Computed properties of Fe2RuSn (F-43m)

Fe2RuSn was modelled from Fe2CoGe (F-43m) by replacing Ge by Sn, then replacing Co by Ru.

How was it computed?
The geometry is from r2SCAN (our DFT code, 500 eV cutoff) under symmetry constraints. Values from the hybrid HSE06 (our DFT code) and PBEsol (our DFT code) follow a separate relaxation.

Computing times, on virtual CPUs of a shared AMD EPYC server
Method | k-points | One run
r2SCAN (our DFT code) | 12×12×12 | 66 s on 1 CPU
PBEsol (our DFT code) | 12×12×12 | 38 s on 1 CPU
LAK (VASP) | 12×12×12 | not given
TM (VASP) | 12×12×12 | not given
HSE06 (our DFT code) | 10×10×10 | 51 s on 12 CPUs
RPA@PBEsol (VASP) | n/a | not given
PBEsol+DMFT (w2dynamics) | 18×18×18 | not given
One run is the wall time to compute the 4-atom cell from scratch, at fixed geometry with those k-points, plus any analysis of its bands, orbitals and charges, which differs between methods. The RPA's time for a cell covers about twenty starts of its program, on the primitive cell and several k-meshes, which count as one run. DMFT's k-points and times are for primitive cells, which can have fewer atoms, and one run covers its bands and all the iterations of its loop.

HSE06 tends to make a metal's bands too wide and its moments too large, so a GGA is often nearer to measurement. The density of states is a broadened average over interpolated bands, and can be 20% or more from the value at the Fermi level itself. Bulk Fe2RuSn was computed with parallel spins. At its relaxed geometry under PBEsol, the lower of two antiparallel starts ends about 65 meV per magnetic atom higher, and no other order was tried.

Where are the atoms?
The crystal is cubic (F-43m). Its primitive cell in extended XYZ format, in Å:
4
Lattice="0 3.057 3.057 3.057 0 3.057 3.057 3.057 0" pbc="T T T"
Fe 0 0 0
Fe 4.586 4.586 4.586
Ru 3.057 3.057 3.057
Sn 1.529 1.529 1.529

What is known of its stability?
At 0 K, r2SCAN finds no imaginary vibration at the zone centre. In r2SCAN it is unstable against its elements. The RPA's numerical error is about 5 meV per atom in a crystal with a clear gap and 15 in one without (40 in a magnetic metal), or at times three times that, so it doesn't resolve smaller differences. Its formation energies count from magnetic elements whose own energies can be 0.1 to 0.2 eV per atom off. In RPA@PBEsol (VASP), at the r2SCAN geometry and so with some strain energy, this crystal's formation energy from the elements is −0.053 eV/atom.

What does the calculation predict?
Property | r2SCAN | HSE06 | PBEsol
Formation energy (eV/atom) | 0.030 | −0.056 | 0.052
Spin moment per atom (μB) | 1.42 | 1.57 | 1.29
Volume per atom (Å³) | 14.28 | 14.51 | 13.84
Bulk modulus (GPa) | n/a | n/a | 200
Density of states at E_F (states/eV per atom) | 0.66 | 0.55 | 0.64
Shear modulus (GPa) | n/a | n/a | 69

It has no band gap in r2SCAN, and the states at the Fermi level are mainly Fe d and Ru d. It has none in HSE06 either. The machine-learned potential SevenNet-l3i5 disagrees on the shear modulus, giving 14 GPa. Dynamical mean-field theory (PBEsol+DMFT in w2dynamics; U = 6.6 eV and J = 0.82 eV on Fe d; U = 4.7 eV and J = 0.62 eV on Ru d) describes the paramagnet at 600 K. Such results depend on U and J. The paramagnet is a bad metal, in which d electrons of Fe scatter too strongly to form quasiparticles, so it has no mass enhancement. It has unscreened d moments of up to 2.6 μB.